VMo2As (I-42m)

The starting structure is that of Mo3P (I-42m), with the Mo on one of its sites replaced by V, and P replaced by As.

Method
VASP relaxed the atoms and the lattice in PBE, with PBE PAW potentials (V_pv, As, Mo_pv), a 520 eV cutoff, Gaussian smearing of 0.1 eV and 6×6×6 k-points along the computed cell's own vectors. The spins are collinear and spin–orbit coupling is left out, so no moment has an orbital part. An atom's moment is the part within a sphere round it, so the atoms' moments needn't add up to the cell's.

Computing times, on virtual CPUs of a shared Intel Xeon server
Method | k-points | Work | Runs | Total CPU time
PBE (VASP) | 6×6×6 | 1 cell of 16 atoms, relaxed | 5 | 5.4 h
A total includes any relaxation, mostly from another method's geometry, and further runs for band edges, spin states, other properties or references, whose cells and meshes can differ.

A machine-learned potential finds that the relaxed structure, once disturbed, distorts and gains about 15 meV per atom or more. The PBE formation energy is against the pure elements, each relaxed by the same method, and has no fitted corrections. In a test on known compounds, such values lay typically 0.05 eV per atom from measured enthalpies, and over 0.18 in one case of ten. It doesn't show whether the crystal is stable against other compounds.

Structure
The crystal is tetragonal, I-42m (No. 121), with a = 9.920 Å, c = 4.881 Å. These and the sites are of the conventional cell, and the computed one has 16 atoms.

Element | Site | Position | Spin moment in PBE (μB)
V | 8f | 0, 0.3503, 0 | 0.00
As | 8g | 0.2021, 1/2, 0 | 0.00
Mo | 8i | 0.2013, 0.2013, 0.2288 | 0.00
Mo | 8i | 0.0892, 0.0892, 0.7614 | 0.00

Results
Property | Method and value
Net spin moment of the 16-atom cell | PBE gives 0.00 μB
Formation energy | PBE gives −0.178 eV/atom
Volume | PBE gives 15.01 Å³ per atom

In PBE the state given has no atom with a moment of 0.1 μB or more, and no gap or one of under 0.1 eV. Its spins started with sizes of 2.5 μB on V. The crystal was first relaxed from a start with parallel spins, and two other patterns of signs were then tried at that geometry. Both ended with much the same moments as the first. An order that wasn't tried may lie lower. The relaxation kept the symmetry of the atoms and their starting spins. Any distortions of under 0.02 Å were then averaged out.